Relaxed structures: Al2Cu

In Al2Cu, every Cu atom was replaced by Ru, Rh or Ir. Each began in the structure of Al2Cu, and the atoms and the lattice relaxed within its symmetry.

Al2Cu (Pmmm), relaxed in optB86b-vdW (VASP):
{"group": "Pmmm", "cell": {"a": 2.661, "b": 3.666, "c": 8.982}, "sites": [["Al", "1c", 0, 0, 0.5], ["Al", "1f", 0.5, 0.5, 0], ["Al", "2q", 0, 0, 0.1881], ["Cu", "2t", 0.5, 0.5, 0.3444]]}

Al2Cu (Pmmm), relaxed in BEEF-vdW (VASP) (doubtful: it relaxed to a cell whose proportions differ from the given one's by over 8%):
{"group": "Pmmm", "cell": {"a": 2.757, "b": 3.829, "c": 8.377}, "sites": [["Al", "1c", 0, 0, 0.5], ["Al", "1f", 0.5, 0.5, 0], ["Al", "2q", 0, 0, 0.1758], ["Cu", "2t", 0.5, 0.5, 0.336]]}

Al2Cu (Pmmm), relaxed in r2SCAN+D3(BJ)-ATM+SOC (our DFT code):
{"group": "Pmmm", "cell": {"a": 2.648, "b": 3.607, "c": 8.829}, "sites": [["Al", "1c", 0, 0, 0.5], ["Al", "1f", 0.5, 0.5, 0], ["Al", "2q", 0, 0, 0.1863], ["Cu", "2t", 0.5, 0.5, 0.3427]]}

Al2Cu (Pmmm), relaxed in HSE06 (our DFT code) (doubtful: it relaxed to a cell whose proportions differ from the given one's by over 8%):
{"group": "Pmmm", "cell": {"a": 2.711, "b": 3.804, "c": 8.491}, "sites": [["Al", "1c", 0, 0, 0.5], ["Al", "1f", 0.5, 0.5, 0], ["Al", "2q", 0, 0, 0.1775], ["Cu", "2t", 0.5, 0.5, 0.3378]]}

Al2Cu (Pmmm), relaxed in HSE12s (our DFT code) (doubtful: it relaxed to a cell whose proportions differ from the given one's by over 8%):
{"group": "Pmmm", "cell": {"a": 2.722, "b": 3.819, "c": 8.468}, "sites": [["Al", "1c", 0, 0, 0.5], ["Al", "1f", 0.5, 0.5, 0], ["Al", "2q", 0, 0, 0.1761], ["Cu", "2t", 0.5, 0.5, 0.3373]]}

Al2Ru (Pmmm), relaxed in r2SCAN (our DFT code):
{"group": "Pmmm", "cell": {"a": 3.122, "b": 3.126, "c": 8.515}, "sites": [["Al", "1c", 0, 0, 0.5], ["Al", "1f", 0.5, 0.5, 0], ["Al", "2q", 0, 0, 0.1813], ["Ru", "2t", 0.5, 0.5, 0.3225]]}

Al2Ru (started in Pmmm), relaxed in PBEsol (our DFT code):
{"group": "P4/mmm", "cell": {"a": 3.124, "c": 8.493}, "sites": [["Al", "1b", 0, 0, 0.5], ["Al", "1c", 0.5, 0.5, 0], ["Al", "2g", 0, 0, 0.1816], ["Ru", "2h", 0.5, 0.5, 0.323]]}

Al2Ru (Pmmm), relaxed in BEEF-vdW (VASP):
{"group": "Pmmm", "cell": {"a": 3.156, "b": 3.16, "c": 8.534}, "sites": [["Al", "1c", 0, 0, 0.5], ["Al", "1f", 0.5, 0.5, 0], ["Al", "2q", 0, 0, 0.1793], ["Ru", "2t", 0.5, 0.5, 0.3219]]}

Al2Ru (Pmmm), relaxed in r2SCAN+D3(BJ)-ATM+SOC (our DFT code):
{"group": "Pmmm", "cell": {"a": 3.113, "b": 3.117, "c": 8.488}, "sites": [["Al", "1c", 0, 0, 0.5], ["Al", "1f", 0.5, 0.5, 0], ["Al", "2q", 0, 0, 0.1809], ["Ru", "2t", 0.5, 0.5, 0.3226]]}

Al2Ru (Pmmm), relaxed in HSE06 (our DFT code):
{"group": "Pmmm", "cell": {"a": 3.113, "b": 3.12, "c": 8.509}, "sites": [["Al", "1c", 0, 0, 0.5], ["Al", "1f", 0.5, 0.5, 0], ["Al", "2q", 0, 0, 0.1831], ["Ru", "2t", 0.5, 0.5, 0.322]]}

Al2Ru (Pmmm), relaxed in HSE12s (our DFT code):
{"group": "Pmmm", "cell": {"a": 3.101, "b": 3.108, "c": 8.507}, "sites": [["Al", "1c", 0, 0, 0.5], ["Al", "1f", 0.5, 0.5, 0], ["Al", "2q", 0, 0, 0.1839], ["Ru", "2t", 0.5, 0.5, 0.3224]]}

Al2Rh (Pmmm), relaxed in r2SCAN (our DFT code):
{"group": "Pmmm", "cell": {"a": 2.965, "b": 3.371, "c": 8.419}, "sites": [["Al", "1c", 0, 0, 0.5], ["Al", "1f", 0.5, 0.5, 0], ["Al", "2q", 0, 0, 0.1779], ["Rh", "2t", 0.5, 0.5, 0.3217]]}

Al2Rh (Pmmm), relaxed in PBEsol (our DFT code):
{"group": "Pmmm", "cell": {"a": 2.954, "b": 3.384, "c": 8.398}, "sites": [["Al", "1c", 0, 0, 0.5], ["Al", "1f", 0.5, 0.5, 0], ["Al", "2q", 0, 0, 0.1786], ["Rh", "2t", 0.5, 0.5, 0.3226]]}

Al2Rh (Pmmm), relaxed in BEEF-vdW (VASP):
{"group": "Pmmm", "cell": {"a": 2.995, "b": 3.422, "c": 8.446}, "sites": [["Al", "1c", 0, 0, 0.5], ["Al", "1f", 0.5, 0.5, 0], ["Al", "2q", 0, 0, 0.176], ["Rh", "2t", 0.5, 0.5, 0.3211]]}

Al2Rh (Pmmm), relaxed in r2SCAN+D3(BJ)-ATM+SOC (our DFT code):
{"group": "Pmmm", "cell": {"a": 2.957, "b": 3.357, "c": 8.399}, "sites": [["Al", "1c", 0, 0, 0.5], ["Al", "1f", 0.5, 0.5, 0], ["Al", "2q", 0, 0, 0.1776], ["Rh", "2t", 0.5, 0.5, 0.322]]}

Al2Rh (Pmmm), relaxed in HSE06 (our DFT code):
{"group": "Pmmm", "cell": {"a": 2.985, "b": 3.346, "c": 8.416}, "sites": [["Al", "1c", 0, 0, 0.5], ["Al", "1f", 0.5, 0.5, 0], ["Al", "2q", 0, 0, 0.1791], ["Rh", "2t", 0.5, 0.5, 0.3194]]}

Al2Rh (Pmmm), relaxed in HSE12s (our DFT code):
{"group": "Pmmm", "cell": {"a": 2.973, "b": 3.34, "c": 8.403}, "sites": [["Al", "1c", 0, 0, 0.5], ["Al", "1f", 0.5, 0.5, 0], ["Al", "2q", 0, 0, 0.1795], ["Rh", "2t", 0.5, 0.5, 0.3194]]}

Al2Ir (Pmmm), relaxed in optB86b-vdW (VASP):
{"group": "Pmmm", "cell": {"a": 2.926, "b": 3.562, "c": 8.253}, "sites": [["Al", "1c", 0, 0, 0.5], ["Al", "1f", 0.5, 0.5, 0], ["Al", "2q", 0, 0, 0.176], ["Ir", "2t", 0.5, 0.5, 0.3219]]}

Al2Ir (Pmmm), relaxed in BEEF-vdW (VASP):
{"group": "Pmmm", "cell": {"a": 2.939, "b": 3.572, "c": 8.282}, "sites": [["Al", "1c", 0, 0, 0.5], ["Al", "1f", 0.5, 0.5, 0], ["Al", "2q", 0, 0, 0.1746], ["Ir", "2t", 0.5, 0.5, 0.3214]]}

Al2Ir (Pmmm), relaxed in r2SCAN+D3(BJ)-ATM+SOC (our DFT code):
{"group": "Pmmm", "cell": {"a": 2.899, "b": 3.534, "c": 8.206}, "sites": [["Al", "1c", 0, 0, 0.5], ["Al", "1f", 0.5, 0.5, 0], ["Al", "2q", 0, 0, 0.1762], ["Ir", "2t", 0.5, 0.5, 0.3226]]}

Al2Ir (Pmmm), relaxed in HSE06 (our DFT code):
{"group": "Pmmm", "cell": {"a": 2.905, "b": 3.565, "c": 8.186}, "sites": [["Al", "1c", 0, 0, 0.5], ["Al", "1f", 0.5, 0.5, 0], ["Al", "2q", 0, 0, 0.1778], ["Ir", "2t", 0.5, 0.5, 0.3207]]}

Al2Ir (Pmmm), relaxed in HSE12s (our DFT code):
{"group": "Pmmm", "cell": {"a": 2.898, "b": 3.555, "c": 8.178}, "sites": [["Al", "1c", 0, 0, 0.5], ["Al", "1f", 0.5, 0.5, 0], ["Al", "2q", 0, 0, 0.1781], ["Ir", "2t", 0.5, 0.5, 0.3207]]}

Al2Rh (Pmmm), held on the lattice of Al2Cu, relaxed in r2SCAN (our DFT code):
{"group": "Pmmm", "cell": {"a": 2.657, "b": 3.629, "c": 8.867}, "sites": [["Al", "1c", 0, 0, 0.5], ["Al", "1f", 0.5, 0.5, 0], ["Al", "2q", 0, 0, 0.1885], ["Rh", "2t", 0.5, 0.5, 0.3313]]}

Al2Rh (Pmmm), held on the lattice of Al2Cu, relaxed in PBEsol (our DFT code):
{"group": "Pmmm", "cell": {"a": 2.652, "b": 3.621, "c": 8.929}, "sites": [["Al", "1c", 0, 0, 0.5], ["Al", "1f", 0.5, 0.5, 0], ["Al", "2q", 0, 0, 0.1921], ["Rh", "2t", 0.5, 0.5, 0.3351]]}

Al2Rh (Pmmm), held on the lattice of Al2Cu, relaxed in BEEF-vdW (VASP) (doubtful: it relaxed to a cell whose proportions differ from the given one's by over 8%):
{"group": "Pmmm", "cell": {"a": 2.758, "b": 3.826, "c": 8.376}, "sites": [["Al", "1c", 0, 0, 0.5], ["Al", "1f", 0.5, 0.5, 0], ["Al", "2q", 0, 0, 0.1778], ["Rh", "2t", 0.5, 0.5, 0.3201]]}

Al2Rh (Pmmm), held on the lattice of Al2Cu, relaxed in r2SCAN+D3(BJ)-ATM+SOC (our DFT code):
{"group": "Pmmm", "cell": {"a": 2.648, "b": 3.607, "c": 8.829}, "sites": [["Al", "1c", 0, 0, 0.5], ["Al", "1f", 0.5, 0.5, 0], ["Al", "2q", 0, 0, 0.1874], ["Rh", "2t", 0.5, 0.5, 0.3311]]}

Al2Rh (Pmmm), held on the lattice of Al2Cu, relaxed in HSE06 (our DFT code) (doubtful: it relaxed to a cell whose proportions differ from the given one's by over 8%):
{"group": "Pmmm", "cell": {"a": 2.7, "b": 3.813, "c": 8.51}, "sites": [["Al", "1c", 0, 0, 0.5], ["Al", "1f", 0.5, 0.5, 0], ["Al", "2q", 0, 0, 0.1847], ["Rh", "2t", 0.5, 0.5, 0.3206]]}

Al2Rh (Pmmm), held on the lattice of Al2Cu, relaxed in HSE12s (our DFT code) (doubtful: it relaxed to a cell whose proportions differ from the given one's by over 8%):
{"group": "Pmmm", "cell": {"a": 2.719, "b": 3.821, "c": 8.471}, "sites": [["Al", "1c", 0, 0, 0.5], ["Al", "1f", 0.5, 0.5, 0], ["Al", "2q", 0, 0, 0.1844], ["Rh", "2t", 0.5, 0.5, 0.3183]]}
